Relaxed structures: IrCo2Cu2Al

In IrCo2Cu2Al, every Ir atom was replaced by Ni or Rh. Each began in the structure of IrCo2Cu2Al, and the atoms and the lattice relaxed within its symmetry.

IrCo2Cu2Al (Imm2), spin-polarized, unstable to distortion according to a learned potential, relaxed in r2SCAN:
{"group": "Imm2", "cell": {"a": 4.16, "b": 4.933, "c": 7.314}, "sites": [["Al", "2a", 0, 0, 0.3356], ["Co", "2a", 0, 0, 0.6675], ["Co", "2b", 0, 0.5, 0.6643], ["Cu", "4d", 0, 0.2506, 0], ["Ir", "2b", 0, 0.5, 0.3325]]}

NiCo2Cu2Al (Imm2), spin-polarized, unstable to distortion according to a learned potential, relaxed in PBEsol:
{"group": "Imm2", "cell": {"a": 4.031, "b": 4.804, "c": 7.012}, "sites": [["Al", "2a", 0, 0, 0.3362], ["Co", "2a", 0, 0, 0.6754], ["Co", "2b", 0, 0.5, 0.6577], ["Cu", "4d", 0, 0.2505, 0.0002], ["Ni", "2b", 0, 0.5, 0.3303]]}

RhCo2Cu2Al (Imm2), spin-polarized, unstable to distortion according to a learned potential, relaxed in PBEsol:
{"group": "Imm2", "cell": {"a": 4.127, "b": 4.866, "c": 7.187}, "sites": [["Al", "2a", 0, 0, 0.335], ["Co", "2a", 0, 0, 0.6684], ["Co", "2b", 0, 0.5, 0.6657], ["Cu", "4d", 0, 0.2508, 0.9995], ["Rh", "2b", 0, 0.5, 0.3319]]}

NiCo2Cu2Al (Imm2), held on the lattice of IrCo2Cu2Al, spin-polarized, relaxed in r2SCAN:
{"group": "Imm2", "cell": {"a": 4.16, "b": 4.932, "c": 7.316}, "sites": [["Al", "2a", 0, 0, 0.3372], ["Co", "2a", 0, 0, 0.6781], ["Co", "2b", 0, 0.5, 0.6543], ["Cu", "4d", 0, 0.25, 0], ["Ni", "2b", 0, 0.5, 0.3304]]}

NiCo2Cu2Al (Imm2), held on the lattice of IrCo2Cu2Al, spin-polarized, relaxed in PBEsol:
{"group": "Imm2", "cell": {"a": 4.135, "b": 4.924, "c": 7.174}, "sites": [["Al", "2a", 0, 0, 0.3362], ["Co", "2a", 0, 0, 0.6772], ["Co", "2b", 0, 0.5, 0.6558], ["Cu", "4d", 0, 0.2504, 0.0003], ["Ni", "2b", 0, 0.5, 0.3301]]}
